Relaxed structures: Ag2HgSnSe4

A uniaxial stress strained Ag2HgSnSe4 along [010]. Positive strain is tensile. The atoms and the rest of the lattice relaxed, so that the only stress is the imposed one.

Ag2HgSnSe4 (Pmn21), relaxed in SOGGA (VASP):
{"group": "Pmn2_1", "cell": {"a": 8.401, "b": 7.353, "c": 6.99}, "sites": [["Ag", "4b", 0.2456, 0.8234, 0.003], ["Hg", "2a", 0, 0.6489, 0.5261], ["Se", "2a", 0, 0.3134, 0.6527], ["Se", "2a", 0, 0.6604, 0.1424], ["Se", "4b", 0.2457, 0.1571, 0.136], ["Sn", "2a", 0, 0.3338, 0.0197]]}

Ag2HgSnSe4 (Pmn21), +1% uniaxial strain along [010], relaxed in r2SCAN (VASP):
{"group": "Pmn2_1", "cell": {"a": 8.433, "b": 7.574, "c": 7.084}, "sites": [["Ag", "4b", 0.2447, 0.8256, 0.0041], ["Hg", "2a", 0, 0.6486, 0.5262], ["Se", "2a", 0, 0.32, 0.6569], ["Se", "2a", 0, 0.649, 0.1417], ["Se", "4b", 0.2438, 0.1587, 0.1334], ["Sn", "2a", 0, 0.3322, 0.0191]]}

Ag2HgSnSe4 (Pmn21), +1% uniaxial strain along [010], relaxed in PBEsol (VASP):
{"group": "Pmn2_1", "cell": {"a": 8.402, "b": 7.462, "c": 7.004}, "sites": [["Ag", "4b", 0.2458, 0.8257, 0.0054], ["Hg", "2a", 0, 0.6502, 0.5249], ["Se", "2a", 0, 0.3173, 0.6516], ["Se", "2a", 0, 0.6569, 0.1403], ["Se", "4b", 0.2454, 0.1568, 0.1362], ["Sn", "2a", 0, 0.333, 0.0192]]}

Ag2HgSnSe4 (Pmn21), +1% uniaxial strain along [010], relaxed in SOGGA (VASP):
{"group": "Pmn2_1", "cell": {"a": 8.359, "b": 7.427, "c": 6.973}, "sites": [["Ag", "4b", 0.2451, 0.8243, 0.0041], ["Hg", "2a", 0, 0.6495, 0.5269], ["Se", "2a", 0, 0.3163, 0.6514], ["Se", "2a", 0, 0.6568, 0.1419], ["Se", "4b", 0.2458, 0.1556, 0.1355], ["Sn", "2a", 0, 0.3329, 0.0196]]}

Ag2HgSnSe4 (Pmn21), +2% uniaxial strain along [010], relaxed in r2SCAN (VASP):
{"group": "Pmn2_1", "cell": {"a": 8.394, "b": 7.649, "c": 7.065}, "sites": [["Ag", "4b", 0.244, 0.8266, 0.0051], ["Hg", "2a", 0, 0.6484, 0.5271], ["Se", "2a", 0, 0.322, 0.6558], ["Se", "2a", 0, 0.6457, 0.1413], ["Se", "4b", 0.2442, 0.1577, 0.1327], ["Sn", "2a", 0, 0.3315, 0.0191]]}

Ag2HgSnSe4 (Pmn21), +2% uniaxial strain along [010], relaxed in PBEsol (VASP):
{"group": "Pmn2_1", "cell": {"a": 8.36, "b": 7.536, "c": 6.987}, "sites": [["Ag", "4b", 0.2453, 0.8268, 0.0063], ["Hg", "2a", 0, 0.6503, 0.5256], ["Se", "2a", 0, 0.3196, 0.6505], ["Se", "2a", 0, 0.6537, 0.1398], ["Se", "4b", 0.2456, 0.1555, 0.1357], ["Sn", "2a", 0, 0.3323, 0.0191]]}

Ag2HgSnSe4 (Pmn21), +2% uniaxial strain along [010], relaxed in SOGGA (VASP):
{"group": "Pmn2_1", "cell": {"a": 8.317, "b": 7.5, "c": 6.955}, "sites": [["Ag", "4b", 0.2446, 0.8254, 0.005], ["Hg", "2a", 0, 0.6498, 0.5277], ["Se", "2a", 0, 0.3189, 0.6503], ["Se", "2a", 0, 0.6535, 0.1414], ["Se", "4b", 0.246, 0.1543, 0.135], ["Sn", "2a", 0, 0.3322, 0.0195]]}

Ag2HgSnSe4 (Pmn21), +3% uniaxial strain along [010], relaxed in r2SCAN (VASP):
{"group": "Pmn2_1", "cell": {"a": 8.356, "b": 7.724, "c": 7.045}, "sites": [["Ag", "4b", 0.2432, 0.8276, 0.0062], ["Hg", "2a", 0, 0.6478, 0.528], ["Se", "2a", 0, 0.3236, 0.6547], ["Se", "2a", 0, 0.6425, 0.1409], ["Se", "4b", 0.2446, 0.1567, 0.132], ["Sn", "2a", 0, 0.3307, 0.0191]]}

Ag2HgSnSe4 (Pmn21), +3% uniaxial strain along [010], relaxed in PBEsol (VASP):
{"group": "Pmn2_1", "cell": {"a": 8.32, "b": 7.609, "c": 6.969}, "sites": [["Ag", "4b", 0.2449, 0.8278, 0.0073], ["Hg", "2a", 0, 0.6503, 0.5262], ["Se", "2a", 0, 0.3219, 0.6496], ["Se", "2a", 0, 0.6507, 0.1393], ["Se", "4b", 0.2459, 0.1544, 0.1351], ["Sn", "2a", 0, 0.3317, 0.0191]]}

Ag2HgSnSe4 (Pmn21), +3% uniaxial strain along [010], relaxed in SOGGA (VASP):
{"group": "Pmn2_1", "cell": {"a": 8.275, "b": 7.574, "c": 6.937}, "sites": [["Ag", "4b", 0.244, 0.8262, 0.0059], ["Hg", "2a", 0, 0.6499, 0.5286], ["Se", "2a", 0, 0.3213, 0.6493], ["Se", "2a", 0, 0.6502, 0.141], ["Se", "4b", 0.2463, 0.1529, 0.1344], ["Sn", "2a", 0, 0.3314, 0.0195]]}

Ag2HgSnSe4 (Pmn21), +3% uniaxial strain along [010], other dimensions held, relaxed in r2SCAN (VASP):
{"group": "Pmn2_1", "cell": {"a": 8.473, "b": 7.724, "c": 7.103}, "sites": [["Ag", "4b", 0.2449, 0.8275, 0.007], ["Hg", "2a", 0, 0.6491, 0.5255], ["Se", "2a", 0, 0.3236, 0.6559], ["Se", "2a", 0, 0.6451, 0.1395], ["Se", "4b", 0.2434, 0.1596, 0.1327], ["Sn", "2a", 0, 0.3317, 0.0188]]}

Ag2HgSnSe4 (Pmn21), +3% uniaxial strain along [010], other dimensions held, relaxed in PBEsol (VASP):
{"group": "Pmn2_1", "cell": {"a": 8.443, "b": 7.609, "c": 7.021}, "sites": [["Ag", "4b", 0.2462, 0.828, 0.0086], ["Hg", "2a", 0, 0.6514, 0.5239], ["Se", "2a", 0, 0.3213, 0.6502], ["Se", "2a", 0, 0.6534, 0.1376], ["Se", "4b", 0.2449, 0.1573, 0.1358], ["Sn", "2a", 0, 0.3326, 0.0187]]}

Ag2HgSnSe4 (Pmn21), +3% uniaxial strain along [010], other dimensions held, relaxed in SOGGA (VASP):
{"group": "Pmn2_1", "cell": {"a": 8.4, "b": 7.574, "c": 6.99}, "sites": [["Ag", "4b", 0.2458, 0.8273, 0.0077], ["Hg", "2a", 0, 0.6506, 0.5251], ["Se", "2a", 0, 0.3206, 0.65], ["Se", "2a", 0, 0.6535, 0.1386], ["Se", "4b", 0.2454, 0.1566, 0.1355], ["Sn", "2a", 0, 0.3326, 0.019]]}
